MgNi4As2 (P42/mnm)

The starting structure is a calculated one, made by putting other elements into a structure from the Materials Project or the Crystallography Open Database and relaxing it with the learned potential PET-OMat.

r2SCAN: meta-GGA DFT (our DFT code), gave the structure
HSE06: hybrid DFT (our DFT code), at the r2SCAN geometry
PBEsol: plane-wave DFT (our DFT code), relaxed for itself

Computing times, on virtual CPUs of a shared AMD EPYC server
Method | k-points | One run
r2SCAN (our DFT code) | 4×4×8 | 52 s on 1 CPU
r2SCAN (VASP) | 4×4×8 | not given
PBEsol (our DFT code) | 4×4×8 | 51 s on 1 CPU
r2SCAN+rVV10 (our DFT code) | 4×4×8 | 38 s on 1 CPU
OFR2 (VASP) | 4×4×8 | not given
HSE06 (our DFT code) | 4×4×8 | 69 s on 6 CPUs
PBEsol+DMFT (w2dynamics) | 10×6×6 | not given
One run is the wall time to compute the 14-atom cell from scratch, at fixed geometry with those k-points, plus any analysis of its bands, orbitals and charges, which differs between methods. DMFT's k-points and times are for primitive cells, which can have fewer atoms, and one run covers its bands and all the iterations of its loop.

The properties listed below are for a state with no moment on Ni. HSE06 tends to make a metal's bands too wide and its moments too large, so a GGA is often nearer to measurement. The density of states is a broadened average over interpolated bands, and can be 20% or more from the value at the Fermi level itself.

Property | Method and value
Formation energy (eV/atom) | r2SCAN gives −0.328, PBEsol gives −0.356
Volume per atom (Å³) | r2SCAN gives 13.28, PBEsol gives 13.14
Bulk modulus (GPa) | PBEsol gives 154
Density of states within 0.4 eV of E_F (states/eV per atom) | r2SCAN gives 0.59, HSE06 gives 0.40, PBEsol gives 0.61
Shear modulus (GPa) | PBEsol gives 44
Debye temperature from elasticity (K) | PBEsol gives 347

It has no band gap in r2SCAN, and the states at the Fermi level are mainly Ni d. It has none in HSE06 either. Dynamical mean-field theory (PBEsol+DMFT in w2dynamics; U = 8.5 eV and J = 0.93 eV on Ni d; a static U of 2 eV on As p) describes the paramagnet at 600 K. Such results depend on U and J, and some true Mott insulators stay metals. The paramagnet is a Fermi liquid. It has a mass enhancement of 1.4 and no large unscreened d moment.

At 0 K, PBEsol finds no imaginary vibration at the zone centre.

The crystal is tetragonal (P42/mnm). Its primitive cell in fractional coordinates:
a, b, c = 7.131, 7.131, 3.657 Å; α, β, γ = 90°, 90°, 90°
Mg 0 0 0
Mg 0.5 0.5 0.5
Ni 0.1647 0.5789 0
Ni 0.8353 0.4211 0
Ni 0.9211 0.6647 0.5
Ni 0.0789 0.3353 0.5
Ni 0.6647 0.9211 0.5
Ni 0.3353 0.0789 0.5
Ni 0.4211 0.8353 0
Ni 0.5789 0.1647 0
As 0.2736 0.2736 0
As 0.7264 0.7264 0
As 0.2264 0.7736 0.5
As 0.7736 0.2264 0.5